Relaxed structures: Li2NbBiO6

In Li2NbBiO6, one Nb atom in 4 was replaced by Mo or Hf. All runs used one cell of 40 atoms, in which the atoms and the lattice relaxed.

Li2NbBiO6 (R3), relaxed in r2SCAN (VASP):
{"group": "R3", "cell": {"a": 5.378, "c": 14.345}, "sites": [["Bi", "3a", 0, 0, 0.8563], ["Li", "3a", 0, 0, 0.3535], ["Li", "3a", 0, 0, 0.6383], ["Nb", "3a", 0, 0, 0.1442], ["O", "9b", 0.0125, 0.3789, 0.4215], ["O", "9b", 0.0486, 0.6732, 0.9144]]}

Mo substituting for Nb in Li2NbBiO6 (R3), 1 in 4, spin-polarized, relaxed in PBE (Quantum ESPRESSO):
{"group": "R3", "cell": {"a": 10.845, "c": 14.566}, "sites": [["Bi", "3a", 0, 0, 0.8592], ["Bi", "9b", 0.166, 0.3366, 0.1932], ["Li", "3a", 0, 0, 0.3505], ["Li", "3a", 0, 0, 0.6413], ["Li", "9b", 0.0068, 0.4953, 0.3509], ["Li", "9b", 0.1659, 0.8279, 0.9703], ["Mo", "3a", 0, 0, 0.1445], ["Nb", "9b", 0.1646, 0.8304, 0.4786], ["O", "9b", 0.0009, 0.6442, 0.2472], ["O", "9b", 0.0015, 0.1399, 0.2449], ["O", "9b", 0.0225, 0.862, 0.0891], ["O", "9b", 0.025, 0.3571, 0.0884], ["O", "9b", 0.0276, 0.1924, 0.5812], ["O", "9b", 0.1431, 0.6719, 0.0875], ["O", "9b", 0.1616, 0.1426, 0.7564], ["O", "9b", 0.1679, 0.4777, 0.5807]]}

Hf substituting for Nb in Li2NbBiO6 (R3), 1 in 4, spin-polarized, relaxed in PBE (Quantum ESPRESSO):
{"group": "R3", "cell": {"a": 10.842, "c": 14.607}, "sites": [["Bi", "3a", 0, 0, 0.8544], ["Bi", "9b", 0.0007, 0.5022, 0.8542], ["Hf", "3a", 0, 0, 0.1469], ["Li", "3a", 0, 0, 0.3582], ["Li", "3a", 0, 0, 0.6341], ["Li", "9b", 0.0072, 0.5017, 0.6383], ["Li", "9b", 0.1588, 0.8226, 0.6885], ["Nb", "9b", 0.0006, 0.4986, 0.1446], ["O", "9b", 0.0008, 0.1483, 0.2475], ["O", "9b", 0.0008, 0.8177, 0.423], ["O", "9b", 0.0053, 0.6431, 0.2469], ["O", "9b", 0.0191, 0.1911, 0.5794], ["O", "9b", 0.021, 0.351, 0.0896], ["O", "9b", 0.0246, 0.8429, 0.0873], ["O", "9b", 0.164, 0.144, 0.7558], ["O", "9b", 0.1716, 0.4797, 0.5804]]}

Hf substituting for Nb in Li2NbBiO6 (R3), 1 in 4, spin-polarized, relaxed in r2SCAN (VASP):
{"group": "R3", "cell": {"a": 10.772, "c": 14.343}, "sites": [["Bi", "3a", 0, 0, 0.8552], ["Bi", "9b", 0.0014, 0.5023, 0.8541], ["Hf", "3a", 0, 0, 0.1456], ["Li", "3a", 0, 0, 0.3582], ["Li", "3a", 0, 0, 0.637], ["Li", "9b", 0.0059, 0.5037, 0.6396], ["Li", "9b", 0.1635, 0.828, 0.6889], ["Nb", "9b", 0.0005, 0.4988, 0.1439], ["O", "9b", 0.0051, 0.6441, 0.2478], ["O", "9b", 0.0182, 0.1907, 0.5803], ["O", "9b", 0.0211, 0.348, 0.0882], ["O", "9b", 0.0228, 0.842, 0.087], ["O", "9b", 0.1472, 0.0005, 0.2475], ["O", "9b", 0.1524, 0.6694, 0.0881], ["O", "9b", 0.161, 0.1437, 0.7547], ["O", "9b", 0.1708, 0.48, 0.5813]]}
